Cubic MnZnFe4O8 from first principles

The starting structure is Materials Project mp-1221602.

Method
VASP relaxed the atoms and the lattice in PBE+U, with PBE PAW potentials (O, Mn_pv, Fe_pv, Zn), a 520 eV cutoff, Gaussian smearing of 0.05 eV, U = 3.9 eV on Mn d, U = 5.3 eV on Fe d and 5×5×5 k-points along the computed cell's own vectors. r2SCAN was run once at that geometry, with no U, from the same starting spins. The spins are collinear and spin–orbit coupling is left out, so no moment has an orbital part. An atom's moment is the part within a sphere round it, so the atoms' moments needn't add up to the cell's. In a test, such moments on V to Ni lay typically 0.2 to 0.4 μB from measured ordered moments. In a test, a search of spin orders like the one below ended with antiparallel spins for three in four known antiferromagnets, and with parallel ones for seven in eight ferromagnets.

Computing times, on virtual CPUs of a shared Intel Xeon server
Method | k-points | Work | Runs | Total CPU time
PBE+U (VASP) | 5×5×5 | 1 cell of 14 atoms, relaxed | 7 | 29 min
r2SCAN (VASP) | 5×5×5 | 1 cell of 14 atoms, fixed geometry | 1 | 11 min
A total includes any relaxation, mostly from another method's geometry, and further runs for band edges, spin states, other properties or references, whose cells and meshes can differ.

The PBE+U formation energy is against the pure elements, each relaxed by the same method but with no U on Mn or Fe. It includes the fitted corrections of Wang et al. (2021) that the Materials Project uses: −0.687 eV for each O, −1.668 eV for each Mn and −2.256 eV for each Fe. In a test on known compounds, such values lay typically 0.05 eV per atom from measured enthalpies, and over 0.18 in one case of ten. It doesn't show whether the crystal is stable against other compounds.

Results
Property | Method and value
Net spin moment of the 14-atom cell | PBE+U gives 15.00 μB, r2SCAN gives 15.00 μB
Formation energy | PBE+U gives −1.796 eV/atom
Volume | PBE+U gives 11.29 Å³ per atom

In PBE+U the state given has antiparallel spins that don't cancel, and a gap at the computed k-points. Its spins started with sizes of 5 μB on Mn and 5 μB on Fe. The crystal was first relaxed from a start with parallel spins, and two other patterns of signs were then tried at that geometry. The lower lay 84 meV per atom of Fe or Mn below the first state, so it was relaxed in its turn and is the one given. The first had parallel spins, with a net moment of 25.00 μB for this cell. An order that wasn't tried may lie lower. The relaxation kept the symmetry of the atoms and their starting spins. Any distortions of under 0.02 Å were then averaged out.

Structure
The crystal is cubic (F-43m). Its 14-atom cell in POSCAR format:
MnZnFe4O8
1.0
0 4.2919 4.2919
4.2919 0 4.2919
4.2919 4.2919 0
O Mn Fe Zn
8 1 4 1
Direct
0.1369 0.1369 0.1369
0.5892 0.1369 0.1369
0.1369 0.1369 0.5892
0.1369 0.5892 0.1369
0.6146 0.6146 0.6146
0.1562 0.6146 0.6146
0.6146 0.6146 0.1562
0.6146 0.1562 0.6146
0 0 0
0.3747 0.3747 0.3747
0.876 0.3747 0.3747
0.3747 0.3747 0.876
0.3747 0.876 0.3747
0.75 0.75 0.75

Spin moments in μB, in the same order of atoms:
PBE+U: 0.24 0.24 0.24 0.24 0.25 0.25 0.25 0.25 −4.47 4.29 4.29 4.29 4.29 0.05
r2SCAN: 0.28 0.28 0.28 0.28 0.32 0.32 0.32 0.32 −4.27 4.12 4.12 4.12 4.12 0.05